Relaxed structures: VWN2

Films of VWN2 with (100) faces were cut to different thicknesses. Each has the bulk's composition, and bare surfaces. Indices refer to the conventional cell of the ordered crystal (Imm2). On the hexagonal axes of the simpler crystal in which V and W aren't told apart, (100) is of the type {11-20}. The in-plane lattice was held at the bulk's, and all atoms relaxed.

VWN2 (Imm2), relaxed in PBE (VASP):
{"group": "Imm2", "cell": {"a": 2.829, "b": 5.523, "c": 4.88}, "sites": [["N", "4d", 0, 0.2505, 0.6669], ["V", "2b", 0, 0.5, 0.998], ["W", "2a", 0, 0, 0.0016]]}

The (100) surface of VWN2 (Imm2), 4.2 Å film, relaxed in PBE (VASP):
12
Lattice="5.5233 0 0 0 4.8801 0 0 0 15.8291" pbc="T T F"
N 1.37 0.879 6.579
N 4.153 0.879 6.579
W 2.762 2.299 6.631
V 0 2.354 6.687
V 2.762 0.006 7.915
W 0 0.065 7.915
N 1.374 3.314 7.915
N 4.149 3.314 7.915
V 0 2.354 9.142
N 1.37 0.879 9.25
N 4.153 0.879 9.25
W 2.762 2.299 9.199

The (100) surface of VWN2 (Imm2), 5.7 Å film, relaxed in PBE (VASP):
16
Lattice="5.5233 0 0 0 4.8801 0 0 0 17.2436" pbc="T T F"
N 1.375 0.897 6.594
N 4.149 0.897 6.594
W 2.762 2.305 6.636
V 0 2.343 6.673
W 0 0.019 7.856
N 1.385 3.28 7.883
N 4.139 3.28 7.883
V 2.762 4.873 7.9
V 0 2.433 9.343
N 1.377 0.84 9.361
N 4.146 0.84 9.361
W 2.762 2.459 9.387
N 1.387 3.337 10.65
N 4.136 3.337 10.65
W 0 4.745 10.608
V 2.762 4.783 10.571

The (100) surface of VWN2 (Imm2), 7.1 Å film, relaxed in PBE (VASP):
20
Lattice="5.5233 0 0 0 4.8801 0 0 0 18.6582" pbc="T T F"
N 1.377 0.899 6.594
N 4.146 0.899 6.594
W 2.762 2.311 6.607
V 0 2.347 6.656
W 0 0.017 7.863
N 1.382 3.273 7.908
N 4.141 3.273 7.908
V 2.762 4.866 7.892
N 1.375 0.809 9.329
N 4.148 0.809 9.329
V 0 2.451 9.329
W 2.762 2.455 9.329
W 0 0.017 10.795
N 1.382 3.273 10.75
N 4.141 3.273 10.75
V 2.762 4.866 10.766
V 0 2.347 12.002
N 1.377 0.899 12.064
N 4.146 0.899 12.064
W 2.762 2.311 12.052

The (100) surface of VWN2 (Imm2), 8.5 Å film, relaxed in PBE (VASP):
24
Lattice="5.5233 0 0 0 4.8801 0 0 0 20.0727" pbc="T T F"
N 1.377 0.902 6.59
N 4.146 0.902 6.59
W 2.762 2.313 6.62
V 0 2.348 6.661
W 0 0.013 7.845
N 1.382 3.273 7.914
N 4.142 3.273 7.914
V 2.762 4.864 7.889
N 1.378 0.811 9.333
N 4.146 0.811 9.333
V 0 2.444 9.343
W 2.762 2.446 9.347
W 0 0.006 10.726
V 2.762 0.004 10.73
N 1.384 3.251 10.74
N 4.139 3.251 10.74
N 1.38 0.833 12.159
N 4.143 0.833 12.159
V 0 2.424 12.184
W 2.762 2.453 12.228
V 2.762 4.788 13.411
N 1.384 3.342 13.483
N 4.139 3.342 13.483
W 0 4.753 13.453
